Relaxed structures: Mo2CSi

One point defect at a time was put into Mo2CSi: Si vacancy; H interstitial. The perfect cell has 36 atoms. Its lattice was held, and the atoms relaxed.

A neutral Si vacancy in Mo2CSi (P-6m2), 36-atom cell, relaxed in r2SCAN:
{"group": "R3m", "cell": {"a": 8.934, "c": 19.499}, "sites": [["C", "3a", 0, 0, 0.2796], ["C", "3a", 0, 0, 0.6059], ["C", "3a", 0, 0, 0.9478], ["C", "18c", 0.0007, 0.3337, 0.2778], ["Mo", "9b", 0.2125, 0.1062, 0.6789], ["Mo", "9b", 0.2131, 0.1065, 0.8762], ["Mo", "9b", 0.2206, 0.4411, 0.204], ["Mo", "9b", 0.2211, 0.4423, 0.6832], ["Mo", "9b", 0.2212, 0.4424, 0.0173], ["Mo", "9b", 0.2218, 0.4437, 0.8736], ["Si", "3a", 0, 0, 0.112], ["Si", "3a", 0, 0, 0.4441], ["Si", "18c", 0.0156, 0.345, 0.4444]]}

A neutral Si vacancy in Mo2CSi (P-6m2), 36-atom cell, relaxed in PBEsol:
{"group": "R3m", "cell": {"a": 8.865, "c": 19.489}, "sites": [["C", "3a", 0, 0, 0.2801], ["C", "3a", 0, 0, 0.613], ["C", "3a", 0, 0, 0.9402], ["C", "18c", 0.001, 0.3341, 0.6111], ["Mo", "9b", 0.2134, 0.1067, 0.0124], ["Mo", "9b", 0.2144, 0.1072, 0.2094], ["Mo", "9b", 0.2207, 0.4413, 0.5382], ["Mo", "9b", 0.2212, 0.4424, 0.35], ["Mo", "9b", 0.2214, 0.4429, 0.0157], ["Mo", "9b", 0.2222, 0.4443, 0.2076], ["Si", "3a", 0, 0, 0.4451], ["Si", "3a", 0, 0, 0.7775], ["Si", "18c", 0.0136, 0.3444, 0.7778]]}

A neutral Si vacancy in Mo2CSi (P-6m2), 36-atom cell, relaxed in r2SCAN+SOC:
{"group": "R3m", "cell": {"a": 8.933, "c": 19.504}, "sites": [["C", "3a", 0, 0, 0.2811], ["C", "3a", 0, 0, 0.6129], ["C", "3a", 0, 0, 0.9393], ["C", "18c", 0.0007, 0.3337, 0.6111], ["Mo", "9b", 0.2125, 0.1063, 0.0122], ["Mo", "9b", 0.2131, 0.1066, 0.2096], ["Mo", "9b", 0.2206, 0.4412, 0.5373], ["Mo", "9b", 0.2211, 0.4422, 0.0166], ["Mo", "9b", 0.2212, 0.4425, 0.3506], ["Mo", "9b", 0.2218, 0.4436, 0.2069], ["Si", "3a", 0, 0, 0.4453], ["Si", "3a", 0, 0, 0.7774], ["Si", "18c", 0.0156, 0.345, 0.7778]]}

A neutral H interstitial in Mo2CSi (P-6m2), 36-atom cell, relaxed in r2SCAN:
{"group": "R3m", "cell": {"a": 8.934, "c": 19.499}, "sites": [["C", "9b", 0.2209, 0.4417, 0.723], ["C", "9b", 0.2218, 0.1109, 0.3891], ["C", "9b", 0.2219, 0.4438, 0.3889], ["H", "3a", 0, 0, 0.1529], ["Mo", "9b", 0.1059, 0.553, 0.7958], ["Mo", "9b", 0.11, 0.22, 0.9858], ["Mo", "9b", 0.1101, 0.2202, 0.7939], ["Mo", "9b", 0.1102, 0.5551, 0.3178], ["Mo", "9b", 0.1109, 0.5554, 0.9834], ["Mo", "9b", 0.1111, 0.2222, 0.4606], ["Si", "9b", 0.2173, 0.4346, 0.8899], ["Si", "9b", 0.2188, 0.1094, 0.5562], ["Si", "9b", 0.2218, 0.1109, 0.8894]]}

A neutral H interstitial in Mo2CSi (P-6m2), 36-atom cell, relaxed in PBEsol:
{"group": "R3m", "cell": {"a": 8.865, "c": 19.489}, "sites": [["C", "9b", 0.2212, 0.4423, 0.723], ["C", "9b", 0.2217, 0.1108, 0.3889], ["C", "9b", 0.2219, 0.4438, 0.3888], ["H", "3a", 0, 0, 0.1586], ["Mo", "9b", 0.1068, 0.5534, 0.795], ["Mo", "9b", 0.1101, 0.2202, 0.9859], ["Mo", "9b", 0.1102, 0.2203, 0.7934], ["Mo", "9b", 0.1103, 0.5551, 0.3181], ["Mo", "9b", 0.111, 0.5555, 0.9838], ["Mo", "9b", 0.1111, 0.2222, 0.46], ["Si", "9b", 0.2174, 0.4349, 0.8897], ["Si", "9b", 0.2191, 0.1096, 0.5561], ["Si", "9b", 0.222, 0.111, 0.8893]]}

A neutral H interstitial in Mo2CSi (P-6m2), 36-atom cell, relaxed in r2SCAN+SOC:
{"group": "R3m", "cell": {"a": 8.933, "c": 19.504}, "sites": [["C", "9b", 0.2208, 0.4417, 0.723], ["C", "9b", 0.2218, 0.1109, 0.3891], ["C", "9b", 0.2219, 0.4438, 0.3889], ["H", "3a", 0, 0, 0.1529], ["Mo", "9b", 0.1059, 0.553, 0.7958], ["Mo", "9b", 0.11, 0.22, 0.9858], ["Mo", "9b", 0.1101, 0.2202, 0.7939], ["Mo", "9b", 0.1102, 0.5551, 0.3178], ["Mo", "9b", 0.1109, 0.5554, 0.9834], ["Mo", "9b", 0.1111, 0.2222, 0.4606], ["Si", "9b", 0.2173, 0.4345, 0.8899], ["Si", "9b", 0.2188, 0.1094, 0.5562], ["Si", "9b", 0.2218, 0.1109, 0.8894]]}
